Crystal record: TiMo5IrAg (Pmm2)

The starting structure is that of Mo3Ir (Pm-3n), with 1/6 of the Mo replaced by Ti and 1/2 of the Ir replaced by Ag in one ordered arrangement.

The geometry is from PBEsol (our DFT code, 420 eV cutoff) under symmetry constraints. Single-point runs followed with the hybrid HSE06 (our DFT code) and the hybrid HSE03 (our DFT code). Values from the machine-learned potential PET-MAD-S 1.6 follow a separate relaxation.

Computing times, on virtual CPUs of a shared Intel Xeon server
Method | k-points | One run
PBEsol (our DFT code) | 7×7×7 | 82 s on 1 CPU
r2SCAN (our DFT code) | 7×7×7 | 3.8 min on 1 CPU
MS-B86bl (VASP) | 7×7×7 | not given
HSE06 (our DFT code) | 6×6×6 | 2 min on 4 CPUs
HSE03 (our DFT code) | 6×6×6 | 1.8 min on 4 CPUs
PET-MAD-S 1.6 | n/a | under 1 s on 1 CPU
PBEsol+DMFT (w2dynamics) | 8×8×8 | not given
One run is the wall time to compute the 8-atom cell from scratch, at fixed geometry with those k-points, plus any analysis of its bands, orbitals and charges, which differs between methods. DMFT's k-points and times are for primitive cells, which can have fewer atoms, and one run covers its bands and all the iterations of its loop.

HSE06 tends to make a metal's bands too wide and its moments too large, so a GGA is often nearer to measurement. HSE03 tends to make a metal's bands too wide and its moments too large, so a GGA is often nearer to measurement. HSE03 is the screened hybrid HSE with about the range that was first printed for it, which is shorter than HSE06's. The density of states is a broadened average over interpolated bands, and can be 20% or more from the value at the Fermi level itself.

The crystal is orthorhombic (Pmm2). Its primitive cell in extended XYZ format, in Å:
8
Lattice="4.9643 0 0 0 4.9877 0 0 0 4.9465" pbc="T T T"
Ti 0 2.494 1.246
Mo 0 2.494 3.671
Mo 2.482 1.282 4.914
Mo 2.482 3.706 4.914
Mo 1.265 0 2.528
Mo 3.699 0 2.528
Ag 0 0 0.063
Ir 2.482 2.494 2.394

At 0 K, PBEsol finds an imaginary vibration in a supercell of 96 atoms, which may only come from too few k-points.

Property | Method and value
Formation energy (eV/atom) | PBEsol gives 0.018, PET-MAD-S 1.6 gives 0.057
Volume per atom (Å³) | PBEsol gives 15.31, PET-MAD-S 1.6 gives 15.57
Bulk modulus (GPa) | PBEsol gives 249, PET-MAD-S 1.6 gives 191
Density of states at E_F (states/eV per atom) | PBEsol gives 1.09, HSE06 gives 0.78, HSE03 gives 0.86
Shear modulus (GPa) | PBEsol gives 81, PET-MAD-S 1.6 gives 77
Debye temperature from elasticity (K) | PBEsol gives 362, PET-MAD-S 1.6 gives 354
Highest phonon at Γ (cm⁻¹) | PBEsol gives 322, PET-MAD-S 1.6 gives 294

It has no band gap in PBEsol, and the states at the Fermi level are mainly Mo d. It has none in HSE06 or HSE03 either. Dynamical mean-field theory (PBEsol+DMFT in w2dynamics; U = 3.2 eV and J = 0.53 eV on Mo d; U = 3.7 eV and J = 0.57 eV on Ti d) describes the paramagnet at 600 K. Such results depend on U and J. The paramagnet is a Fermi liquid. It has a mass enhancement of 1.1 and no large unscreened d moment.